CaCo2Ga2 (Fddd)

CaCo2Ga2 was built from SrRh2Ga2 (Fddd) by replacing Rh by Co, then replacing Sr by Ca.

Our DFT code relaxed the cell in r2SCAN, with our DFT code's soft PAW datasets, plane waves to 500 eV, Gaussian smearing of 0.1 eV. A copy was also relaxed with PBEsol (our DFT code), the machine-learned potential MACE-MPA-0 and the hybrid HSE06 (our DFT code).

Computing times, on virtual CPUs of a shared AMD EPYC server
Method | k-points | One run
r2SCAN (our DFT code) | 8×8×8 | 2.7 min on 1 CPU
r2SCAN (GPAW) | 8×8×8 | not given
PBEsol (our DFT code) | 8×8×8 | 91 s on 1 CPU
r2SCAN+rVV10 (our DFT code) | 8×8×8 | 63 s on 2 CPUs
HSE06 (our DFT code) | 8×8×8 | 3.6 min on 16 CPUs
MACE-MPA-0 | n/a | under 1 s on 1 CPU
One run is the wall time to compute the 10-atom cell from scratch, at fixed geometry with those k-points, plus any analysis of its bands, orbitals and charges, which differs between methods.

The properties listed below are for a state with no moment on Co. The density of states is a broadened average over interpolated bands, and can be 20% or more from the value at the Fermi level itself.

Property | r2SCAN | PBEsol | MACE-MPA-0 | HSE06
Formation energy (eV/atom) | −0.166 | −0.254 | −0.248 | 0.001
Volume per atom (Å³) | 16.97 | 16.64 | 17.53 | 17.01
Density of states within 0.4 eV of E_F (states/eV per atom) | 0.62 | 0.70 | n/a | n/a

It has no band gap in r2SCAN, and the states at the Fermi level are mainly Co d.

At 0 K, MACE-MPA-0 finds a vibration that is very soft or unstable.

The crystal is orthorhombic (Fddd). Its primitive cell in extended XYZ format, in Å:
10
Lattice="0 4.9637 6.2931 2.717 0 6.2931 2.717 4.9637 0" pbc="T T T"
Ga 1.359 0.615 3.147
Ga 2.717 1.867 6.293
Ga 1.359 4.348 3.147
Ga 2.717 8.061 6.293
Ca 4.076 7.446 9.44
Ca 2.717 4.964 6.293
Co 1.359 2.482 1.751
Co 2.717 4.964 1.396
Co 1.359 2.482 4.542
Co 2.717 4.964 11.19